Relaxed structures from a DFT study of Cu on Te's site in TeO2 (P41212)

They can include metastable forms and reference structures, such as a clean host or a free molecule. Learned potentials proposed many of the starting structures, and made any amorphous part.

A periodic cell (CuO32Te15, charge -3), relaxed in r2SCAN:
48
Lattice="-9.6885 0 0 0 -9.6885 0 -4.8443 -4.8443 7.7035" pbc="T T T"
Cu -8.966 -8.969 0.002
Te -9.567 -4.752 0.017
Te -4.702 -4.701 -0.001
O -3.091 -6.008 0.506
O -7.973 -1.194 0.462
O -3.119 -1.143 0.525
O -8.063 -6.02 0.612
O -4.18 -8.412 1.369
O -9.059 -3.611 1.426
O -4.121 -3.581 1.387
O -9.113 -8.368 1.783
Te -2.528 -7.181 1.881
Te -7.463 -2.271 1.86
Te -2.521 -2.232 1.934
Te -7.584 -7.266 1.986
O -6.132 -10.33 2.447
O -10.83 -5.602 2.407
O -6.067 -5.503 2.408
O -11.096 -10.316 2.549
O -3.754 -11.478 3.304
O -8.616 -11.44 3.276
O -3.613 -6.59 3.291
O -8.406 -6.508 3.548
Te -4.985 -4.978 3.833
Te -9.827 -9.832 3.87
Te -4.998 -9.841 3.852
Te -9.8 -4.955 3.851
O -11.351 -3.561 4.156
O -6.634 -8.597 4.4
O -11.435 -8.457 4.413
O -6.595 -3.77 4.429
O -5.472 -6.249 5.154
O -5.487 -10.976 5.258
O -10.351 -10.912 5.297
O -10.447 -5.985 5.295
Te -12.11 -12.431 5.719
Te -7.115 -12.307 5.846
Te -12.027 -7.371 5.822
Te -7.074 -7.364 5.77
O -13.211 -4.271 5.924
O -13.257 -9.024 6.335
O -8.426 -8.963 6.316
O -8.456 -4.215 6.279
O -10.864 -12.906 7.093
O -6.038 -12.817 7.244
O -5.987 -7.961 7.18
O -10.854 -7.934 7.197
Te -9.598 -14.412 7.688

A periodic cell (CuO32Te15, charge -1), relaxed in r2SCAN:
48
Lattice="-9.6885 0 0 0 -9.6885 0 -4.8443 -4.8443 7.7035" pbc="T T T"
Te -4.693 -9.567 0.004
Te -4.708 -4.706 0.003
O -8.007 -0.924 0.398
O -3.082 -6.02 0.511
O -3.11 -1.154 0.52
O -8.116 -6.127 0.579
O -4.184 -8.401 1.403
O -4.154 -3.592 1.404
O -8.987 -3.528 1.363
O -9.073 -8.522 1.756
Te -7.488 -2.088 1.801
Te -2.544 -7.163 1.907
Te -2.545 -2.254 1.938
Te -7.528 -7.241 1.996
O -6.118 -10.291 2.43
O -10.861 -5.571 2.404
O -6.121 -5.549 2.432
O -11.074 -10.351 2.522
O -3.759 -11.47 3.311
O -8.561 -11.388 3.29
O -3.624 -6.592 3.328
O -8.495 -6.58 3.487
Te -4.983 -5.021 3.832
Te -9.866 -9.829 3.875
Te -4.977 -9.819 3.852
Te -9.819 -4.978 3.852
O -11.425 -3.653 4.215
O -6.626 -8.606 4.396
O -11.436 -8.471 4.382
O -6.543 -3.715 4.412
O -5.509 -6.23 5.183
O -10.396 -10.971 5.273
O -5.445 -10.962 5.274
O -10.411 -6.019 5.301
Te -12.086 -12.373 5.704
Te -12.006 -7.387 5.801
Te -7.099 -7.39 5.767
Te -6.933 -12.33 5.9
O -13.375 -4.234 5.938
O -13.248 -9.025 6.302
O -8.439 -9 6.303
O -8.375 -4.14 6.344
O -10.981 -12.965 7.125
O -6 -7.953 7.186
O -10.866 -7.926 7.2
O -5.767 -12.848 7.301
Cu -13.95 -13.949 7.699
Te -14.409 -9.536 7.702

A periodic cell (CuO32Te15, charge +1), relaxed in r2SCAN:
48
Lattice="-9.6885 0 0 0 -9.6885 0 -4.8443 -4.8443 7.7035" pbc="T T T"
O -8.155 -1.331 0.134
O -3.149 -1.28 0.445
O -3.057 -6.014 0.481
O -7.711 -5.778 0.515
O -9.203 -9.091 1.268
O -4.134 -8.452 1.363
O -9.349 -7.723 1.378
O -4.207 -3.66 1.382
O -9.046 -3.622 1.392
Te -7.551 -2.246 1.7
Te -2.535 -7.118 1.922
Te -7.383 -6.995 1.927
Te -2.642 -2.366 1.916
O -6.256 -10.288 2.341
O -10.943 -5.525 2.442
O -11.211 -10.424 2.506
O -5.955 -5.663 2.502
O -8.668 -11.442 3.144
O -3.87 -11.539 3.248
O -3.637 -6.604 3.372
O -8.421 -6.391 3.402
Te -9.866 -9.852 3.638
Te -5.042 -9.857 3.717
Te -9.814 -4.966 3.843
Te -4.874 -4.955 3.875
O -6.595 -3.751 4.175
O -11.352 -8.548 4.321
O -6.502 -8.384 4.325
O -11.592 -3.696 4.408
O -10.273 -10.976 5.19
O -5.589 -10.922 5.175
O -10.32 -6.093 5.261
O -5.21 -5.865 5.542
Te -6.962 -12.426 5.724
Te -11.819 -12.054 5.696
Te -11.933 -7.432 5.73
Te -7.122 -7.465 5.833
O -13.245 -9.012 6.211
O -8.378 -8.989 6.216
O -8.356 -4.244 6.267
O -5.623 -13.097 6.849
O -10.922 -12.833 7.129
O -10.801 -8 7.133
O -5.978 -8.043 7.207
Cu -4.691 -4.985 7.283
Te -14.327 -9.6 7.64
Te -9.518 -9.586 7.636
Te -9.501 -14.446 7.673

A periodic cell (CuO32Te15, charge +1, atomic moments summing to 1.8 μB), relaxed in r2SCAN:
48
Lattice="-9.6885 0 0 0 -9.6885 0 -4.8443 -4.8443 7.7035" pbc="T T T"
Te -9.507 -4.727 0.013
Te -4.612 -4.699 0.013
Cu -9.061 -9.596 0.369
O -3.014 -5.991 0.472
O -7.904 -1.291 0.51
O -3.06 -1.081 0.498
O -8.121 -6.191 0.578
O -4.223 -8.337 1.369
O -8.908 -3.644 1.444
O -4.101 -3.553 1.424
O -8.985 -8.552 1.938
Te -2.562 -7.138 1.895
Te -7.294 -2.393 1.893
Te -2.516 -2.242 1.879
Te -7.442 -7.205 2.025
O -6.037 -10.368 2.345
O -10.81 -10.375 2.363
O -10.865 -5.607 2.408
O -6.066 -5.493 2.39
O -3.578 -11.35 3.332
O -3.643 -6.538 3.315
O -8.345 -11.459 3.376
O -8.416 -6.514 3.501
Te -9.754 -9.704 3.731
Te -4.991 -9.809 3.795
Te -4.975 -5.018 3.819
Te -9.821 -5.015 3.859
O -11.396 -8.557 4.309
O -11.558 -3.757 4.334
O -6.691 -3.714 4.305
O -6.599 -8.544 4.351
O -5.599 -11.018 5.129
O -10.349 -11.028 5.198
O -5.461 -6.147 5.238
O -10.379 -6.125 5.277
Te -7.332 -12.096 5.444
Te -11.859 -12.119 5.629
Te -11.94 -7.47 5.778
Te -7.048 -7.383 5.792
O -13.166 -9.131 6.306
O -8.36 -9.002 6.297
O -8.468 -4.029 6.264
O -5.021 -13.409 6.793
O -11.082 -12.969 7.129
O -6.119 -12.709 7.139
O -10.803 -7.979 7.182
O -5.9 -7.934 7.184
Te -9.538 -14.363 7.678

A periodic cell (CuO32Te15, charge +3), relaxed in r2SCAN:
48
Lattice="-9.6885 0 0 0 -9.6885 0 -4.8443 -4.8443 7.7035" pbc="T T T"
Te -9.528 -4.726 0.029
Cu -8.979 -9.184 0.328
O -3.074 -6 0.43
O -2.961 -1.137 0.44
O -8.079 -1.123 0.463
O -8.193 -6.371 0.828
O -4.134 -8.426 1.369
O -8.975 -3.582 1.422
O -4.101 -3.56 1.427
Te -2.545 -7.118 1.845
Te -7.39 -2.228 1.827
Te -2.482 -2.234 1.878
O -8.688 -8.687 2.091
O -6.058 -10.306 2.198
Te -7.639 -7.123 2.441
O -11.039 -5.47 2.433
O -10.818 -10.404 2.479
O -6.119 -5.898 2.456
O -3.649 -11.286 3.262
O -3.642 -6.697 3.325
O -8.246 -11.523 3.546
Te -4.911 -9.821 3.6
O -8.693 -6.389 3.751
Te -9.85 -9.792 3.946
Te -4.948 -5.191 3.856
Te -10.111 -4.821 3.933
O -6.854 -8.184 3.974
O -6.553 -3.833 4.218
O -11.378 -8.556 4.405
O -11.775 -3.624 4.377
O -5.685 -10.855 4.984
O -10.367 -11.087 5.324
O -5.431 -6.306 5.263
O -10.678 -5.928 5.344
Te -7.162 -12.223 5.385
Te -11.965 -12.1 5.826
Te -12.009 -7.457 5.843
Te -7.134 -7.306 5.818
O -8.403 -8.973 6.208
O -8.42 -4.075 6.213
O -4.355 -4.01 6.224
O -13.08 -9.219 6.416
O -5.254 -12.815 6.849
O -5.947 -8.124 7.034
O -11.069 -13.01 7.191
O -10.776 -7.863 7.2
Te -9.505 -14.389 7.625
Te -9.475 -9.492 7.688

A periodic cell (CuO32Te15, charge -2, atomic moments summing to 1 μB), relaxed in r2SCAN:
48
Lattice="-9.6885 0 0 0 -9.6885 0 -4.8443 -4.8443 7.7035" pbc="T T T"
Cu -9.126 -9.123 0.002
Te -9.559 -4.717 0
Te -4.694 -4.693 0.001
O -8.033 -1.049 0.445
O -3.07 -6.019 0.501
O -3.095 -1.131 0.521
O -8.106 -6.101 0.576
O -4.176 -8.397 1.386
O -9.001 -3.575 1.388
O -4.116 -3.575 1.389
O -9.058 -8.443 1.768
Te -7.475 -2.167 1.827
Te -2.53 -7.169 1.9
Te -2.516 -2.226 1.936
Te -7.553 -7.251 1.997
O -6.125 -10.292 2.439
O -10.84 -5.573 2.406
O -6.095 -5.497 2.412
O -11.067 -10.32 2.54
O -3.749 -11.462 3.299
O -8.589 -11.414 3.282
O -3.618 -6.59 3.306
O -8.444 -6.536 3.519
Te -4.98 -4.978 3.821
Te -9.824 -9.824 3.882
Te -4.979 -9.821 3.851
Te -9.801 -4.953 3.851
O -11.382 -3.596 4.184
O -6.619 -8.592 4.403
O -11.434 -8.46 4.396
O -6.57 -3.742 4.421
O -5.477 -6.22 5.166
O -5.449 -10.967 5.263
O -10.342 -10.937 5.293
O -10.419 -5.993 5.296
Te -12.094 -12.397 5.708
Te -12.013 -7.371 5.803
Te -7.07 -7.36 5.768
Te -7.013 -12.317 5.877
O -13.29 -4.21 5.939
O -13.24 -9.02 6.316
O -8.42 -8.96 6.317
O -8.419 -4.157 6.314
O -10.945 -12.948 7.129
O -10.863 -7.913 7.202
O -5.976 -7.938 7.182
O -5.895 -12.874 7.259
Te -9.563 -14.402 7.701

A periodic cell (CuO32Te15, atomic moments summing to 0.9 μB), relaxed in r2SCAN:
48
Lattice="-9.6885 0 0 0 -9.6885 0 -4.8443 -4.8443 7.7035" pbc="T T T"
Te -4.688 -9.557 0.008
Cu -9.124 -9.122 0.002
Te -4.705 -4.705 0
O -8.001 -0.929 0.36
O -3.082 -5.997 0.508
O -3.166 -1.189 0.514
O -8.107 -6.136 0.619
O -4.182 -8.383 1.403
O -4.176 -3.605 1.427
O -8.985 -3.514 1.353
O -9.009 -8.615 1.792
Te -7.495 -2.077 1.784
Te -2.544 -7.137 1.907
Te -2.571 -2.277 1.929
Te -7.485 -7.203 2.04
O -11.092 -10.322 2.433
O -6.097 -10.306 2.415
O -10.85 -5.569 2.395
O -6.095 -5.653 2.512
O -8.572 -11.338 3.267
O -3.729 -11.479 3.352
O -3.593 -6.56 3.359
O -8.506 -6.596 3.505
Te -9.901 -9.809 3.783
Te -4.979 -9.824 3.851
Te -4.966 -5.056 3.923
Te -9.82 -4.974 3.852
O -11.442 -3.663 4.2
O -11.407 -8.439 4.346
O -6.634 -8.575 4.351
O -6.495 -3.728 4.438
O -10.496 -10.941 5.193
O -5.461 -10.943 5.288
O -5.478 -6.25 5.272
O -10.414 -6.006 5.308
Te -12.049 -12.328 5.665
Te -11.982 -7.387 5.798
Te -7.12 -7.417 5.774
Te -6.921 -12.339 5.92
O -3.776 -4.166 5.914
O -13.229 -9.026 6.3
O -8.45 -9.021 6.275
O -8.361 -4.14 6.35
O -10.983 -12.952 7.086
O -6.034 -8.011 7.189
O -10.842 -7.926 7.195
O -5.775 -12.844 7.346
Te -14.4 -9.532 7.696

A periodic cell (CuO32Te15, charge +2, atomic moments summing to 0.8 μB), relaxed in r2SCAN:
48
Lattice="-9.6885 0 0 0 -9.6885 0 -4.8443 -4.8443 7.7035" pbc="T T T"
O -8.217 -1.314 0.165
O -3.096 -1.247 0.447
O -3.054 -6.015 0.468
O -7.782 -5.926 0.556
O -9.243 -9 1.133
O -9.592 -7.787 1.229
O -4.135 -8.439 1.376
O -9.034 -3.647 1.42
O -4.145 -3.631 1.393
Te -7.581 -2.231 1.713
Te -2.579 -7.104 1.926
Te -2.576 -2.315 1.918
Te -7.205 -6.935 2.036
O -6.224 -10.289 2.338
O -11.106 -10.356 2.454
O -5.921 -5.567 2.456
O -10.953 -5.541 2.454
O -8.651 -11.44 3.196
O -3.786 -11.492 3.272
O -3.68 -6.572 3.367
O -8.439 -6.452 3.373
Te -5.024 -9.858 3.721
Te -9.866 -9.848 3.745
Te -9.837 -4.977 3.862
Te -4.82 -4.883 3.88
O -6.588 -3.758 4.129
O -11.394 -8.589 4.35
O -6.499 -8.349 4.311
O -11.598 -3.755 4.469
O -10.301 -11.009 5.23
O -5.594 -10.929 5.164
O -10.307 -6.145 5.255
O -5.176 -5.871 5.479
Te -6.997 -12.411 5.662
Te -11.838 -12.106 5.749
Te -7.143 -7.477 5.836
Te -11.937 -7.448 5.755
O -8.376 -9.001 6.208
O -13.209 -9.048 6.267
O -8.366 -4.239 6.252
O -5.643 -13.128 6.753
O -10.908 -12.852 7.177
O -10.784 -7.982 7.157
O -5.969 -8.043 7.195
Cu -4.777 -5.036 7.183
Te -9.486 -14.444 7.677
Te -14.349 -9.591 7.658
Te -9.506 -9.554 7.66

A periodic cell (CuO32Te15, charge +4, atomic moments summing to 0.8 μB), relaxed in r2SCAN:
48
Lattice="-9.6885 0 0 0 -9.6885 0 -4.8443 -4.8443 7.7035" pbc="T T T"
Cu -9.273 -9.29 0
Te -9.369 -4.722 0.03
Te -4.743 -4.745 0.002
O -7.98 -0.968 0.328
O -3.027 -5.875 0.491
O -3.517 -1.224 0.484
O -8.127 -6.206 0.802
O -4.286 -8.198 1.372
O -8.937 -3.513 1.391
O -4.264 -3.681 1.498
Te -2.761 -2.338 1.835
Te -7.482 -2.034 1.773
Te -2.554 -6.948 1.94
O -9.099 -8.735 2.124
O -1.555 -10.291 2.164
Te -7.44 -7.214 2.274
O -10.725 -5.616 2.345
O -6.071 -10.291 2.383
O -5.974 -5.766 2.714
O -8.633 -11.193 3.252
O -3.716 -11.512 3.403
Te -10.024 -9.841 3.458
O -3.463 -6.141 3.487
O -8.436 -6.562 3.723
Te -4.985 -9.829 3.857
Te -9.778 -4.933 3.851
O -11.395 -3.589 3.977
O -10.991 -8.308 4.214
Te -5.004 -5.19 4.246
O -6.665 -8.574 4.305
O -6.352 -3.794 4.458
O -10.621 -10.815 4.986
O -5.433 -10.919 5.331
Te -12.055 -12.275 5.417
O -10.454 -5.879 5.36
O -5.453 -6.413 5.537
O -3.889 -4.269 5.562
Te -11.788 -7.39 5.766
Te -6.867 -12.33 5.939
Te -7.19 -7.61 5.864
O -8.533 -9.115 6.2
O -13.051 -9.106 6.34
O -8.37 -4.072 6.32
O -11.071 -12.974 6.904
O -6.086 -8.361 7.226
O -10.717 -7.871 7.214
O -5.796 -12.839 7.376
Te -9.578 -14.205 7.678

A periodic cell (CuO32Te15, charge +2, net moment 1 μB), relaxed in HSE06:
48
Lattice="-9.6885 0 0 0 -9.6885 0 -4.8443 -4.8443 7.7035" pbc="T T T"
O -8.201 -1.286 0.227
O -7.792 -5.961 0.537
O -3.091 -5.994 0.474
O -3.069 -1.192 0.467
O -9.257 -8.919 1.2
O -9.638 -7.783 1.255
O -4.172 -8.414 1.365
O -9.039 -3.644 1.408
O -4.116 -3.589 1.377
Te -7.577 -2.233 1.72
Te -2.64 -7.089 1.918
Te -2.566 -2.28 1.912
Te -7.133 -6.885 2.015
O -6.195 -10.317 2.336
O -5.921 -5.462 2.419
O -11.066 -10.359 2.47
O -10.96 -5.562 2.451
O -8.64 -11.427 3.198
O -3.748 -11.471 3.278
O -8.416 -6.472 3.308
O -3.723 -6.548 3.343
Te -5.026 -9.883 3.722
Te -9.86 -9.881 3.789
Te -9.84 -5.014 3.841
Te -4.836 -4.863 3.89
O -6.568 -3.776 4.175
O -6.517 -8.39 4.303
O -11.401 -8.63 4.387
O -11.56 -3.776 4.464
O -5.581 -10.955 5.156
O -10.287 -6.196 5.21
O -10.298 -11.037 5.254
O -5.216 -5.906 5.421
Te -6.972 -12.423 5.689
Te -11.817 -12.144 5.74
Te -11.921 -7.457 5.756
Te -7.14 -7.507 5.806
O -8.396 -8.983 6.21
O -13.199 -9.02 6.286
O -8.396 -4.205 6.261
O -5.663 -13.156 6.785
Cu -4.801 -5.11 7.138
O -10.947 -12.903 7.179
O -5.97 -8.055 7.164
O -10.785 -7.956 7.169
Te -9.484 -14.439 7.676
Te -14.343 -9.569 7.651
Te -9.505 -9.51 7.672

A periodic cell (CuO32Te15, charge +1), relaxed in HSE06:
48
Lattice="-9.6885 0 0 0 -9.6885 0 -4.8443 -4.8443 7.7035" pbc="T T T"
O -8.175 -1.305 0.143
O -3.082 -6.003 0.493
O -7.723 -5.791 0.528
O -3.164 -1.282 0.456
O -9.216 -9.088 1.252
O -4.112 -8.449 1.359
O -9.338 -7.751 1.35
O -9.037 -3.607 1.378
O -4.215 -3.647 1.382
Te -7.574 -2.214 1.69
Te -2.543 -7.094 1.921
Te -7.385 -6.985 1.935
Te -2.66 -2.353 1.92
O -6.252 -10.29 2.342
O -10.944 -5.526 2.446
O -11.209 -10.436 2.518
O -5.956 -5.678 2.512
O -8.668 -11.431 3.145
O -3.867 -11.531 3.254
O -3.628 -6.59 3.367
O -8.435 -6.401 3.386
Te -9.882 -9.858 3.653
Te -5.056 -9.871 3.718
Te -9.824 -4.987 3.844
Te -4.875 -4.96 3.87
O -6.572 -3.767 4.186
O -11.366 -8.562 4.328
O -6.5 -8.395 4.338
O -11.58 -3.693 4.419
O -10.273 -10.967 5.192
O -5.595 -10.933 5.161
O -10.332 -6.107 5.245
O -5.192 -5.855 5.521
Te -6.941 -12.441 5.717
Te -11.796 -12.062 5.694
Te -11.931 -7.45 5.725
Te -7.106 -7.482 5.834
O -13.236 -9.016 6.224
O -8.387 -8.964 6.229
O -8.349 -4.236 6.276
O -5.608 -13.1 6.84
O -10.922 -12.848 7.118
O -10.812 -8.008 7.128
O -5.978 -8.069 7.196
Cu -4.688 -4.966 7.272
Te -14.31 -9.588 7.645
Te -9.515 -9.562 7.642
Te -9.479 -14.431 7.679

A periodic cell (CuO32Te15, net moment 1 μB), relaxed in HSE06:
48
Lattice="-9.6885 0 0 0 -9.6885 0 -4.8443 -4.8443 7.7035" pbc="T T T"
Te -4.695 -9.518 0.001
Cu -9.21 -9.211 0
Te -9.518 -4.694 0.001
Te -4.694 -4.694 0
O -8.016 -1.013 0.362
O -3.084 -5.972 0.523
O -3.197 -1.189 0.484
O -8.119 -6.167 0.671
O -4.18 -8.349 1.385
O -4.165 -3.595 1.415
O -8.957 -3.542 1.365
Te -7.493 -2.092 1.778
O -9.042 -8.602 1.886
Te -2.552 -7.099 1.918
Te -2.605 -2.268 1.891
Te -7.542 -7.248 2.083
O -11.102 -10.299 2.352
O -6.124 -10.298 2.429
O -10.825 -5.59 2.395
O -6.038 -5.62 2.578
O -8.599 -11.278 3.222
O -3.737 -11.45 3.307
O -3.562 -6.484 3.398
O -8.477 -6.562 3.555
Te -9.922 -9.824 3.692
Te -4.998 -9.841 3.852
Te -9.82 -4.977 3.852
Te -4.98 -5.076 4.012
O -11.406 -3.633 4.148
O -11.329 -8.407 4.308
O -6.606 -8.582 4.397
O -6.435 -3.755 4.483
O -10.466 -10.883 5.126
O -5.453 -10.969 5.274
O -10.434 -5.981 5.309
O -5.454 -6.258 5.352
Te -12.092 -12.385 5.62
Te -11.944 -7.396 5.787
Te -7.112 -7.449 5.812
O -3.759 -4.2 5.818
Te -6.936 -12.337 5.927
O -13.195 -9.023 6.319
O -8.441 -9.009 6.289
O -8.388 -4.111 6.34
O -11.014 -12.964 7.033
O -6.035 -8.041 7.221
O -10.818 -7.929 7.182
O -5.856 -12.86 7.343

A periodic cell (CuO32Te15, charge -1), relaxed in HSE06:
48
Lattice="-9.6885 0 0 0 -9.6885 0 -4.8443 -4.8443 7.7035" pbc="T T T"
Te -9.556 -4.679 0.003
Te -4.692 -4.692 0.002
O -8.02 -0.922 0.402
O -3.096 -6.023 0.514
O -3.117 -1.152 0.523
O -8.125 -6.126 0.583
O -4.174 -8.404 1.394
O -4.143 -3.589 1.397
O -8.977 -3.525 1.357
O -9.063 -8.514 1.742
Te -7.51 -2.067 1.804
Te -2.557 -7.151 1.908
Te -2.558 -2.239 1.94
Te -7.548 -7.225 2
O -6.12 -10.301 2.436
O -10.864 -5.586 2.41
O -6.115 -5.555 2.436
O -11.067 -10.362 2.518
O -3.757 -11.452 3.305
O -8.562 -11.373 3.286
O -3.629 -6.589 3.322
O -8.498 -6.57 3.484
Te -4.996 -5.035 3.833
Te -9.88 -9.843 3.874
Te -4.988 -9.831 3.853
Te -9.835 -4.993 3.853
O -11.417 -3.657 4.219
O -6.609 -8.603 4.4
O -11.433 -8.476 4.385
O -6.528 -3.717 4.419
O -5.52 -6.223 5.185
O -10.401 -10.965 5.267
O -5.456 -10.964 5.268
O -10.426 -6.022 5.296
Te -12.071 -12.392 5.699
Te -11.996 -7.401 5.796
Te -7.084 -7.402 5.764
Te -6.91 -12.353 5.9
O -13.365 -4.224 5.958
O -13.251 -9.014 6.311
O -8.436 -8.988 6.308
O -8.37 -4.13 6.347
O -10.98 -12.973 7.121
O -5.999 -7.96 7.182
O -10.869 -7.94 7.193
O -5.763 -12.863 7.302
Te -9.522 -14.398 7.701
Cu -13.948 -13.949 7.702

A periodic cell (CuO32Te15, charge -2, net moment 1 μB), relaxed in HSE06:
48
Lattice="-9.6885 0 0 0 -9.6885 0 -4.8443 -4.8443 7.7035" pbc="T T T"
Te -9.546 -4.703 0.003
Te -4.675 -4.674 -0.001
O -3.086 -6.018 0.51
O -8.06 -1.086 0.461
O -3.089 -1.122 0.522
O -8.115 -6.09 0.572
O -4.169 -8.399 1.384
O -8.994 -3.584 1.396
O -4.106 -3.564 1.381
O -9.048 -8.412 1.74
Te -7.493 -2.17 1.834
Te -2.546 -7.153 1.905
Te -2.522 -2.206 1.935
Te -7.577 -7.238 1.988
O -6.135 -10.308 2.449
O -10.842 -5.589 2.415
O -6.073 -5.481 2.404
O -11.043 -10.336 2.535
O -8.587 -11.409 3.286
O -3.739 -11.44 3.294
O -3.619 -6.584 3.309
O -8.44 -6.52 3.506
Te -4.997 -4.98 3.813
Te -9.825 -9.84 3.891
Te -4.996 -9.838 3.852
Te -9.815 -4.969 3.853
O -11.365 -3.594 4.196
O -6.597 -8.581 4.409
O -11.429 -8.461 4.395
O -6.565 -3.74 4.418
O -5.493 -6.196 5.169
O -5.464 -10.977 5.255
O -10.326 -10.915 5.3
O -10.434 -5.997 5.29
Te -12.08 -12.421 5.715
Te -11.999 -7.387 5.799
Te -7.05 -7.365 5.769
Te -7.016 -12.334 5.869
O -13.257 -4.202 5.962
O -13.244 -9.012 6.321
O -8.409 -8.948 6.322
O -8.429 -4.149 6.309
O -10.934 -12.957 7.131
O -5.932 -12.903 7.243
O -10.863 -7.928 7.193
O -5.967 -7.931 7.182
Te -9.549 -14.389 7.7
Cu -14.017 -14.015 7.702

A periodic cell (CuO32Te15, charge -3), relaxed in HSE06:
48
Lattice="-9.6885 0 0 0 -9.6885 0 -4.8443 -4.8443 7.7035" pbc="T T T"
Cu -8.994 -8.995 0
Te -9.556 -4.738 0.022
Te -4.682 -4.682 0.001
O -3.105 -6.001 0.519
O -7.951 -1.26 0.463
O -3.111 -1.134 0.527
O -8.087 -6.021 0.614
O -4.178 -8.407 1.358
O -9.044 -3.62 1.434
O -4.113 -3.567 1.381
O -9.116 -8.353 1.793
Te -2.545 -7.167 1.882
Te -7.467 -2.285 1.874
Te -2.527 -2.208 1.936
Te -7.616 -7.257 1.988
O -10.831 -5.612 2.414
O -6.049 -5.493 2.4
O -6.135 -10.347 2.453
O -11.077 -10.331 2.552
O -3.746 -11.457 3.303
O -8.609 -11.43 3.277
O -3.611 -6.587 3.292
O -8.406 -6.49 3.537
Te -5.002 -4.982 3.821
Te -5.014 -9.857 3.852
Te -9.827 -9.846 3.883
Te -9.814 -4.968 3.853
O -11.334 -3.561 4.166
O -6.614 -8.59 4.401
O -11.431 -8.454 4.413
O -6.586 -3.764 4.427
O -5.488 -6.233 5.151
O -5.503 -10.979 5.251
O -10.338 -10.892 5.305
O -10.455 -5.987 5.29
Te -12.1 -12.461 5.716
Te -7.129 -12.31 5.83
Te -12.012 -7.388 5.823
Te -7.052 -7.372 5.769
O -13.196 -4.272 5.911
O -13.251 -9.022 6.347
O -8.412 -8.957 6.324
O -8.464 -4.2 6.271
O -10.865 -12.93 7.09
O -6.105 -12.794 7.241
O -5.978 -7.955 7.177
O -10.846 -7.948 7.185
Te -9.583 -14.4 7.682

A periodic cell (CuO32Te15, charge +1, net moment 2 μB), relaxed in HSE06:
48
Lattice="-9.6885 0 0 0 -9.6885 0 -4.8443 -4.8443 7.7035" pbc="T T T"
Te -9.497 -4.711 0.022
Te -4.59 -4.685 0.008
Cu -9.08 -9.654 0.387
O -3.019 -5.988 0.489
O -7.89 -1.321 0.518
O -3.092 -1.082 0.512
O -8.151 -6.191 0.583
O -4.214 -8.327 1.378
O -4.086 -3.549 1.417
O -8.886 -3.658 1.46
O -8.986 -8.54 1.892
Te -2.571 -7.118 1.907
Te -7.292 -2.403 1.904
Te -2.538 -2.23 1.88
Te -7.494 -7.216 2.007
O -10.81 -10.376 2.374
O -6.036 -10.38 2.355
O -10.872 -5.612 2.422
O -6.052 -5.507 2.396
O -3.576 -11.343 3.33
O -3.639 -6.518 3.322
O -8.335 -11.466 3.383
O -8.431 -6.515 3.486
Te -9.779 -9.697 3.74
Te -5.009 -9.825 3.798
Te -4.979 -5.021 3.81
Te -9.832 -5.044 3.862
O -11.377 -8.55 4.321
O -11.531 -3.742 4.341
O -6.709 -3.714 4.304
O -6.579 -8.536 4.351
O -5.634 -11.014 5.121
O -10.335 -11.014 5.191
O -5.456 -6.147 5.227
O -10.392 -6.129 5.279
Te -7.355 -12.091 5.409
Te -11.837 -12.114 5.621
Te -11.919 -7.475 5.791
Te -7.018 -7.384 5.785
O -13.158 -9.114 6.326
O -8.336 -8.989 6.31
O -8.475 -3.999 6.278
O -5.051 -13.408 6.756
O -11.071 -12.961 7.104
O -6.105 -12.766 7.104
O -10.79 -7.992 7.179
O -5.885 -7.924 7.18
Te -9.532 -14.335 7.684

A periodic cell (CuO32Te15, charge +3), relaxed in HSE06:
48
Lattice="-9.6885 0 0 0 -9.6885 0 -4.8443 -4.8443 7.7035" pbc="T T T"
Te -9.526 -4.728 0.024
Cu -8.829 -9.275 0.396
O -3.122 -5.95 0.435
O -2.971 -1.111 0.411
O -8.046 -1.246 0.521
O -8.08 -6.275 0.883
O -4.153 -8.397 1.297
O -8.956 -3.605 1.421
O -4.089 -3.5 1.403
Te -2.586 -7.108 1.799
Te -7.312 -2.37 1.79
Te -2.492 -2.188 1.84
O -8.624 -8.623 2.112
O -6.061 -10.399 2.188
O -11.058 -5.494 2.421
O -10.815 -10.369 2.465
Te -7.659 -7.06 2.488
O -6.105 -5.915 2.507
O -3.615 -11.233 3.25
O -3.65 -6.719 3.296
O -8.191 -11.656 3.563
Te -4.953 -9.867 3.573
O -8.714 -6.333 3.777
Te -4.929 -5.226 3.876
Te -10.169 -4.812 3.919
Te -9.947 -9.733 3.964
O -6.861 -8.127 3.987
O -6.513 -3.89 4.281
O -11.415 -8.525 4.391
O -11.808 -3.606 4.365
O -5.715 -10.91 4.946
Te -7.269 -12.188 5.223
O -10.452 -11.036 5.31
O -5.383 -6.337 5.284
O -10.749 -5.925 5.312
Te -12.003 -12.106 5.804
Te -12.054 -7.429 5.846
Te -7.105 -7.294 5.819
O -8.549 -4.054 6.104
O -8.438 -8.904 6.209
O -4.215 -4.077 6.326
O -13.112 -9.207 6.402
O -4.907 -12.912 7.113
O -5.981 -8.155 7.052
O -11.088 -13.008 7.157
O -10.847 -7.844 7.206
Te -9.548 -14.344 7.563
Te -9.459 -9.454 7.693
